Relaxed structures: Si2GeSn

A uniaxial stress strained Si2GeSn along [001]. Positive strain is tensile. Indices refer to the conventional cell of the ordered crystal (Pmm2). On the tetragonal axes of the simpler crystal in which Si and Ge aren't told apart, [001] is of the type <001>. The atoms and the rest of the lattice relaxed, so that the only stress is the imposed one.

Si2GeSn (Pmm2), relaxed in PW91 (VASP):
{"group": "Pmm2", "cell": {"a": 4.095, "b": 4.121, "c": 5.854}, "sites": [["Ge", "1b", 0, 0.5, 0.2247], ["Si", "1a", 0, 0, 0.9949], ["Si", "1c", 0.5, 0, 0.7745], ["Sn", "1d", 0.5, 0.5, 0.5059]]}

Si2GeSn (Pmm2), +1% uniaxial strain along [001], relaxed in PBEsol (ABINIT):
{"group": "Pmm2", "cell": {"a": 4.043, "b": 4.065, "c": 5.841}, "sites": [["Ge", "1b", 0, 0.5, 0.225], ["Si", "1a", 0, 0, 0.9955], ["Si", "1c", 0.5, 0, 0.7742], ["Sn", "1d", 0.5, 0.5, 0.5052]]}

Si2GeSn (Pmm2), +1% uniaxial strain along [001], relaxed in PW91 (VASP):
{"group": "Pmm2", "cell": {"a": 4.084, "b": 4.109, "c": 5.912}, "sites": [["Ge", "1b", 0, 0.5, 0.2248], ["Si", "1a", 0, 0, 0.9949], ["Si", "1c", 0.5, 0, 0.7744], ["Sn", "1d", 0.5, 0.5, 0.5058]]}

Si2GeSn (Pmm2), +2% uniaxial strain along [001], relaxed in PBEsol (ABINIT):
{"group": "Pmm2", "cell": {"a": 4.032, "b": 4.054, "c": 5.899}, "sites": [["Ge", "1b", 0, 0.5, 0.2252], ["Si", "1a", 0, 0, 0.9955], ["Si", "1c", 0.5, 0, 0.7741], ["Sn", "1d", 0.5, 0.5, 0.5052]]}

Si2GeSn (Pmm2), +2% uniaxial strain along [001], relaxed in PW91 (VASP):
{"group": "Pmm2", "cell": {"a": 4.073, "b": 4.098, "c": 5.971}, "sites": [["Ge", "1b", 0, 0.5, 0.2249], ["Si", "1a", 0, 0, 0.9949], ["Si", "1c", 0.5, 0, 0.7743], ["Sn", "1d", 0.5, 0.5, 0.5058]]}

Si2GeSn (Pmm2), +3% uniaxial strain along [001], relaxed in PBEsol (ABINIT):
{"group": "Pmm2", "cell": {"a": 4.018, "b": 4.043, "c": 5.957}, "sites": [["Ge", "1b", 0, 0.5, 0.2251], ["Si", "1a", 0, 0, 0.9955], ["Si", "1c", 0.5, 0, 0.7739], ["Sn", "1d", 0.5, 0.5, 0.5054]]}

Si2GeSn (Pmm2), +3% uniaxial strain along [001], relaxed in PW91 (VASP):
{"group": "Pmm2", "cell": {"a": 4.063, "b": 4.089, "c": 6.029}, "sites": [["Ge", "1b", 0, 0.5, 0.225], ["Si", "1a", 0, 0, 0.9949], ["Si", "1c", 0.5, 0, 0.7742], ["Sn", "1d", 0.5, 0.5, 0.5058]]}

Si2GeSn (Pmm2), +3% uniaxial strain along [001], other dimensions held, relaxed in PBEsol (ABINIT):
{"group": "Pmm2", "cell": {"a": 4.054, "b": 4.078, "c": 5.957}, "sites": [["Ge", "1b", 0, 0.5, 0.2255], ["Si", "1a", 0, 0, 0.9955], ["Si", "1c", 0.5, 0, 0.7738], ["Sn", "1d", 0.5, 0.5, 0.5052]]}

Si2GeSn (Pmm2), +3% uniaxial strain along [001], other dimensions held, relaxed in PW91 (VASP):
{"group": "Pmm2", "cell": {"a": 4.095, "b": 4.121, "c": 6.029}, "sites": [["Ge", "1b", 0, 0.5, 0.2252], ["Si", "1a", 0, 0, 0.9949], ["Si", "1c", 0.5, 0, 0.7741], ["Sn", "1d", 0.5, 0.5, 0.5059]]}
